Relaxed structures: Y2S3

Biaxial strain was applied to Y2S3 in the (001) plane. Positive strain is tensile. The atoms and the rest of the lattice relaxed, so that the only stress is the imposed one.

Y2S3 (Fddd), -2% biaxial strain in the (001) plane, relaxed in r2SCAN (VASP):
{"group": "Fddd", "origin": 2, "cell": {"a": 7.795, "b": 10.875, "c": 23.871}, "sites": [["S", "16e", 0.1111, 0.375, 0.875], ["S", "32h", 0.114, 0.3724, 0.7049], ["Y", "16g", 0.125, 0.125, 0.3712], ["Y", "16g", 0.125, 0.125, 0.54]]}

Y2S3 (Fddd), -2% biaxial strain in the (001) plane, relaxed in PBEsol (GPAW):
{"group": "Fddd", "origin": 2, "cell": {"a": 7.703, "b": 10.725, "c": 23.562}, "sites": [["S", "16e", 0.1129, 0.375, 0.875], ["S", "32h", 0.115, 0.3739, 0.7053], ["Y", "16g", 0.125, 0.125, 0.3715], ["Y", "16g", 0.125, 0.125, 0.54]]}

Y2S3 (Fddd), -1% biaxial strain in the (001) plane, relaxed in r2SCAN (VASP):
{"group": "Fddd", "origin": 2, "cell": {"a": 7.875, "b": 10.986, "c": 23.726}, "sites": [["S", "16e", 0.1103, 0.375, 0.875], ["S", "32h", 0.113, 0.3707, 0.7047], ["Y", "16g", 0.125, 0.125, 0.3708], ["Y", "16g", 0.125, 0.125, 0.5401]]}

Y2S3 (Fddd), -1% biaxial strain in the (001) plane, relaxed in PBEsol (GPAW):
{"group": "Fddd", "origin": 2, "cell": {"a": 7.782, "b": 10.834, "c": 23.417}, "sites": [["S", "16e", 0.1121, 0.375, 0.875], ["S", "32h", 0.1139, 0.3721, 0.7051], ["Y", "16g", 0.125, 0.125, 0.371], ["Y", "16g", 0.125, 0.125, 0.5401]]}

Y2S3 (Fddd), +1% biaxial strain in the (001) plane, relaxed in r2SCAN (VASP):
{"group": "Fddd", "origin": 2, "cell": {"a": 8.034, "b": 11.208, "c": 23.457}, "sites": [["S", "16e", 0.1084, 0.375, 0.875], ["S", "32h", 0.1109, 0.3675, 0.7043], ["Y", "16g", 0.125, 0.125, 0.37], ["Y", "16g", 0.125, 0.125, 0.5402]]}

Y2S3 (Fddd), +1% biaxial strain in the (001) plane, relaxed in PBEsol (GPAW):
{"group": "Fddd", "origin": 2, "cell": {"a": 7.939, "b": 11.053, "c": 23.147}, "sites": [["S", "16e", 0.1102, 0.375, 0.875], ["S", "32h", 0.1117, 0.3687, 0.7047], ["Y", "16g", 0.125, 0.125, 0.3701], ["Y", "16g", 0.125, 0.125, 0.5403]]}

Y2S3 (Fddd), +2% biaxial strain in the (001) plane, relaxed in r2SCAN (VASP):
{"group": "Fddd", "origin": 2, "cell": {"a": 8.113, "b": 11.319, "c": 23.332}, "sites": [["S", "16e", 0.1073, 0.375, 0.875], ["S", "32h", 0.1099, 0.3659, 0.7041], ["Y", "16g", 0.125, 0.125, 0.3696], ["Y", "16g", 0.125, 0.125, 0.5403]]}

Y2S3 (Fddd), +2% biaxial strain in the (001) plane, relaxed in PBEsol (GPAW):
{"group": "Fddd", "origin": 2, "cell": {"a": 8.018, "b": 11.163, "c": 23.021}, "sites": [["S", "16e", 0.109, 0.375, 0.875], ["S", "32h", 0.1106, 0.3671, 0.7044], ["Y", "16g", 0.125, 0.125, 0.3697], ["Y", "16g", 0.125, 0.125, 0.5403]]}

Y2S3 (Fddd), +2% biaxial strain in the (001) plane, other dimensions held, relaxed in r2SCAN (VASP):
{"group": "Fddd", "origin": 2, "cell": {"a": 8.113, "b": 11.319, "c": 23.589}, "sites": [["S", "16e", 0.106, 0.375, 0.375], ["S", "32h", 0.1094, 0.3658, 0.2038], ["Y", "16g", 0.125, 0.125, 0.0403], ["Y", "16g", 0.125, 0.125, 0.3802]]}

Y2S3 (Fddd), +2% biaxial strain in the (001) plane, other dimensions held, relaxed in PBEsol (GPAW):
{"group": "Fddd", "origin": 2, "cell": {"a": 8.018, "b": 11.163, "c": 23.279}, "sites": [["S", "16e", 0.1075, 0.375, 0.375], ["S", "32h", 0.11, 0.3669, 0.2041], ["Y", "16g", 0.125, 0.125, 0.0403], ["Y", "16g", 0.125, 0.125, 0.3801]]}
